Relaxed structures: La3NbO7

In La3NbO7, one Nb atom in 4 was replaced by Ir or Bi. All runs used one cell of 44 atoms, in which the atoms and the lattice relaxed.

Ir substituting for Nb in La3NbO7 (Cmcm), 1 in 4, spin-polarized, relaxed in HSE06:
{"group": "C2/m", "cell": {"a": 17.22, "b": 11.108, "c": 7.616, "beta": 116.05}, "sites": [["Ir", "2b", 0, 0.5, 0], ["La", "2a", 0, 0, 0], ["La", "2d", 0, 0.5, 0.5], ["La", "4i", 0.2484, 0.5, 0.7222], ["La", "8j", 0.124, 0.2747, 0.9227], ["La", "8j", 0.1256, 0.2258, 0.425], ["Nb", "2c", 0, 0, 0.5], ["Nb", "4i", 0.2488, 0.5, 0.2484], ["O", "4i", 0.1245, 0.5, 0.0659], ["O", "4i", 0.125, 0, 0.5593], ["O", "8j", 0.0165, 0.1249, 0.6999], ["O", "8j", 0.0167, 0.3789, 0.2002], ["O", "8j", 0.1244, 0.3692, 0.649], ["O", "8j", 0.1248, 0.1316, 0.1485], ["O", "8j", 0.2328, 0.1292, 0.8985], ["O", "8j", 0.2346, 0.3785, 0.4329]]}

Ir substituting for Nb in La3NbO7 (Cmcm), 1 in 4, spin-polarized, relaxed in PBEsol:
{"group": "C2/m", "cell": {"a": 17.096, "b": 11.094, "c": 7.494, "beta": 115.7}, "sites": [["Ir", "2b", 0, 0.5, 0], ["La", "2a", 0, 0, 0], ["La", "2d", 0, 0.5, 0.5], ["La", "4i", 0.2488, 0.5, 0.7327], ["La", "8j", 0.1238, 0.2758, 0.9277], ["La", "8j", 0.1259, 0.2248, 0.4292], ["Nb", "2c", 0, 0, 0.5], ["Nb", "4i", 0.2487, 0.5, 0.248], ["O", "4i", 0.1242, 0.5, 0.0602], ["O", "4i", 0.1253, 0, 0.5568], ["O", "8j", 0.0176, 0.1256, 0.7038], ["O", "8j", 0.019, 0.3766, 0.2033], ["O", "8j", 0.1242, 0.3702, 0.6517], ["O", "8j", 0.1251, 0.1299, 0.1512], ["O", "8j", 0.2319, 0.1287, 0.9063], ["O", "8j", 0.2332, 0.3771, 0.4305]]}

Ir substituting for Nb in La3NbO7 (Cmcm), 1 in 4, spin-polarized, relaxed in r2SCAN:
{"group": "C2/m", "cell": {"a": 17.227, "b": 11.175, "c": 7.568, "beta": 115.78}, "sites": [["Ir", "2b", 0, 0.5, 0], ["La", "2a", 0, 0, 0], ["La", "2d", 0, 0.5, 0.5], ["La", "4i", 0.249, 0.5, 0.7323], ["La", "8j", 0.1238, 0.2758, 0.9274], ["La", "8j", 0.1259, 0.2253, 0.429], ["Nb", "2c", 0, 0, 0.5], ["Nb", "4i", 0.2488, 0.5, 0.248], ["O", "4i", 0.1245, 0.5, 0.0612], ["O", "4i", 0.1252, 0, 0.5576], ["O", "8j", 0.0174, 0.1251, 0.7019], ["O", "8j", 0.0187, 0.3782, 0.203], ["O", "8j", 0.1244, 0.3698, 0.6519], ["O", "8j", 0.1249, 0.1307, 0.151], ["O", "8j", 0.232, 0.1277, 0.9054], ["O", "8j", 0.2334, 0.3775, 0.4288]]}

Bi substituting for Nb in La3NbO7 (Cmcm), 1 in 4, relaxed in HSE06:
{"group": "C2/m", "cell": {"a": 17.342, "b": 11.131, "c": 7.69, "beta": 116.01}, "sites": [["Bi", "2b", 0, 0.5, 0], ["La", "2a", 0, 0, 0], ["La", "2d", 0, 0.5, 0.5], ["La", "4i", 0.2486, 0, 0.2814], ["La", "8j", 0.1253, 0.2262, 0.8317], ["La", "8j", 0.1262, 0.2712, 0.333], ["Nb", "2c", 0, 0, 0.5], ["Nb", "4i", 0.2497, 0, 0.749], ["O", "4i", 0.1258, 0, 0.6817], ["O", "4i", 0.128, 0.5, 0.2109], ["O", "8j", 0.0144, 0.1233, 0.3311], ["O", "8j", 0.0171, 0.3713, 0.8248], ["O", "8j", 0.1248, 0.1305, 0.1025], ["O", "8j", 0.1255, 0.3674, 0.6041], ["O", "8j", 0.2322, 0.3705, 0.0718], ["O", "8j", 0.2337, 0.1217, 0.5351]]}

Bi substituting for Nb in La3NbO7 (Cmcm), 1 in 4, relaxed in PBEsol:
{"group": "C2/m", "cell": {"a": 17.245, "b": 11.107, "c": 7.595, "beta": 115.78}, "sites": [["Bi", "2b", 0, 0.5, 0], ["La", "2a", 0, 0, 0], ["La", "2d", 0, 0.5, 0.5], ["La", "4i", 0.2491, 0, 0.2765], ["La", "8j", 0.1255, 0.225, 0.8283], ["La", "8j", 0.1264, 0.2718, 0.33], ["Nb", "2c", 0, 0, 0.5], ["Nb", "4i", 0.2498, 0, 0.7494], ["O", "4i", 0.1258, 0, 0.6861], ["O", "4i", 0.1283, 0.5, 0.2183], ["O", "8j", 0.0158, 0.1239, 0.3299], ["O", "8j", 0.0182, 0.3695, 0.8221], ["O", "8j", 0.1251, 0.1295, 0.1006], ["O", "8j", 0.1257, 0.3683, 0.6025], ["O", "8j", 0.2307, 0.3703, 0.0655], ["O", "8j", 0.2326, 0.1226, 0.534]]}

Bi substituting for Nb in La3NbO7 (Cmcm), 1 in 4, relaxed in r2SCAN:
{"group": "C2/m", "cell": {"a": 17.361, "b": 11.198, "c": 7.655, "beta": 115.85}, "sites": [["Bi", "2b", 0, 0.5, 0], ["La", "2a", 0, 0, 0], ["La", "2d", 0, 0.5, 0.5], ["La", "4i", 0.249, 0, 0.2761], ["La", "8j", 0.1253, 0.2254, 0.8282], ["La", "8j", 0.1264, 0.2717, 0.3299], ["Nb", "2c", 0, 0, 0.5], ["Nb", "4i", 0.2497, 0, 0.7497], ["O", "4i", 0.1257, 0, 0.6857], ["O", "4i", 0.1282, 0.5, 0.2142], ["O", "8j", 0.0158, 0.1235, 0.3315], ["O", "8j", 0.018, 0.3706, 0.8244], ["O", "8j", 0.125, 0.1299, 0.1005], ["O", "8j", 0.1256, 0.3681, 0.6023], ["O", "8j", 0.2312, 0.3713, 0.066], ["O", "8j", 0.2326, 0.1222, 0.5358]]}
